Computed properties of CdSn2SSe2 (P3m1)

CdSn2SSe2 was derived from PbSn2SSe2 (P3m1; itself made from PbSn2Se3 by substitution) by replacing Pb by Cd.

Our DFT code relaxed the cell in PBEsol, with our DFT code's soft PAW datasets, plane waves to 420 eV, Gaussian smearing of 0.02 eV. A copy was also relaxed with the machine-learned potential PET-OMAD-S, r2SCAN+rVV10 (our DFT code) and LDA (GPAW).

Computing times, on virtual CPUs of a shared Intel Xeon (Granite Rapids) server
Method | k-points | One run
PBEsol (our DFT code) | 7×7×3 | 35 s on 1 CPU
LDA (GPAW) | 7×7×3 | not given
r2SCAN+rVV10 (our DFT code) | 7×7×3 | 34 s on 1 CPU
PET-OMAD-S | n/a | under 1 s on 1 CPU
One run is the wall time to compute the 6-atom cell from scratch, at fixed geometry with those k-points, plus any analysis of its bands, orbitals and charges, which differs between methods.

The formation energy's elemental references include the S8 molecule.

data_CdSn2SSe2
_symmetry_space_group_name_H-M 'P3m1'
_symmetry_Int_Tables_number 156
_cell_length_a 4.107
_cell_length_b 4.107
_cell_length_c 9.91
_cell_angle_alpha 90
_cell_angle_beta 90
_cell_angle_gamma 120
loop_
_atom_site_label
_atom_site_fract_x
_atom_site_fract_y
_atom_site_fract_z
S1 0.3333 0.6667 0.85
Se1 0.6667 0.3333 0.1483
Se2 0 0 0.506
Sn1 0.3333 0.6667 0.326
Sn2 0.6667 0.3333 0.6811
Cd1 0 0 0.9886

Cd has 3 S at 2.74 and 3 Se at 2.85 Å.

Property | PBEsol | PET-OMAD-S | r2SCAN+rVV10 | LDA
Formation energy (eV/atom) | −0.455 | −0.460 | −0.522 | −0.461
Volume per atom (Å³) | 24.13 | 24.03 | 24.59 | 23.34
Bulk modulus (GPa) | 63 | 60 | 60 | n/a
Shear modulus (GPa) | 25 | 21 | 25 | n/a
Debye temperature from elasticity (K) | 231 | 213 | 233 | n/a
Highest TO phonon at Γ (cm⁻¹) | 199 | 197 | n/a | n/a

It has no band gap in PBEsol.

At 0 K, PBEsol finds no imaginary vibration at the zone centre.